Relaxed structures: Ag3PSe4

In Ag3PSe4, one Ag atom in 12 (site 2 of 2) was replaced by Au or Pb. All runs used one cell of 32 atoms, in which the atoms and the lattice relaxed.

Au substituting for Ag (site 2 of 2) in Ag3PSe4 (Pmn21), 1 in 12, relaxed in r2SCAN:
32
Lattice="-0.0186 7.3054 6.8021 0.0015 -7.2416 6.7317 8.0139 -0.0429 -6.7771" pbc="T T T"
Ag 5.979 -2.049 -3.051
Se 3.977 0.525 -0.835
Se 5.808 -2.644 -0.489
Se 5.898 4.72 -0.379
Ag 7.839 6.526 0.065
P 4.073 -1.432 0.225
Ag 5.706 2.091 0.322
Ag 5.658 -5.283 0.445
Ag 2.351 1.988 0.567
Se 4.173 -1.31 2.443
Se 3.746 5.763 2.408
Se 0.002 -0.654 2.714
Se 6.243 2.634 2.845
Se 6.214 -4.771 2.949
Se 1.889 -4.711 2.862
Ag 4.06 -6.282 3.049
Ag 3.971 1.265 3.037
Se 1.75 2.653 3.018
P 0.034 1.375 3.64
Ag 1.947 -2.12 3.676
Ag 6.366 -2.19 3.793
Au 1.284 5.616 4.5
Se 0.012 -5.555 5.789
Se 4.025 0.518 5.889
Se -0.003 1.294 5.871
Se 2.289 -2.677 6.207
Ag 0.087 -1.283 6.453
Se 2.143 4.733 6.589
P 4.019 -1.459 6.939
Ag 2.298 2.006 7.138
Se 0.082 -0.489 9.428
P 0.011 1.569 10.373

Au substituting for Ag (site 2 of 2) in Ag3PSe4 (Pmn21), 1 in 12, relaxed in PBEsol:
32
Lattice="-0.0168 7.2137 6.6322 0.0003 -7.1776 6.5923 7.887 -0.0274 -6.6221" pbc="T T T"
Ag 5.943 -1.989 -2.926
Se 7.879 -5.619 -0.855
Se 3.926 0.534 -0.871
Se 5.755 -2.634 -0.425
Se 5.814 4.621 -0.389
Ag 7.803 6.298 -0.055
P 4.002 -1.405 0.242
Ag 5.504 -5.205 0.434
Ag 5.569 2.06 0.361
Ag 2.333 1.993 0.511
Se 3.698 5.695 2.445
Se 4.052 -1.277 2.476
Se -0.003 -0.649 2.598
Se 6.133 2.655 2.822
Ag 3.993 -6.184 2.916
Se 6.092 -4.683 2.898
Se 1.883 -4.643 2.851
Ag 3.937 1.287 2.896
Se 1.76 2.666 2.949
Ag 1.838 -2.1 3.641
P 0.041 1.369 3.569
Ag 6.261 -2.142 3.689
Au 1.316 5.425 4.22
Se 3.95 0.505 5.692
Se 0.005 1.312 5.813
Se 2.197 -2.667 6.119
Ag 0.066 -1.236 6.278
Se 2.095 4.633 6.394
P 3.956 -1.449 6.81
Ag 2.323 1.99 6.999
Se 0.048 -0.52 9.113
P 0.009 1.498 10.164

Au substituting for Ag (site 2 of 2) in Ag3PSe4 (Pmn21), 1 in 12, relaxed in HSE06 (doubtful: this method may have relaxed the cell to another structure than the given one):
32
Lattice="-0.005 7.253 6.9137 0.0072 -7.1906 6.843 8.133 -0.0377 -6.8772" pbc="T T T"
Se 8.089 1.212 -0.999
Se 4.075 0.661 -0.691
Se 5.901 -2.516 -0.551
P 4.17 -1.353 0.229
Ag 7.985 6.534 0.162
Ag 5.972 2.235 0.303
Ag 5.969 -5.138 0.365
Ag 2.301 2.111 0.57
Se 4.268 -1.279 2.437
Se 3.792 5.646 2.363
Se 0.026 -0.737 2.791
Se 6.327 2.528 2.902
Se 6.274 -4.886 2.96
Se 1.72 2.585 3.055
Ag 4.062 -6.433 3.433
Ag 3.969 1.202 3.374
Ag 2.079 -2.218 3.618
P 0.008 1.308 3.653
Ag 6 5.199 3.736
Ag 6.375 -2.321 3.764
Au 1.392 5.619 4.618
Se 0.073 -5.516 5.801
Se 4.099 0.655 6.142
Se 2.382 -2.569 6.221
Se 5.995 -2.377 6.386
Ag 0.139 -1.271 6.722
Se 2.261 4.783 6.708
P 4.101 -1.385 7.02
Ag 2.125 2.031 7.177
Se 0.077 -0.582 9.671
Se 1.88 2.456 9.76
P 0.005 1.511 10.506
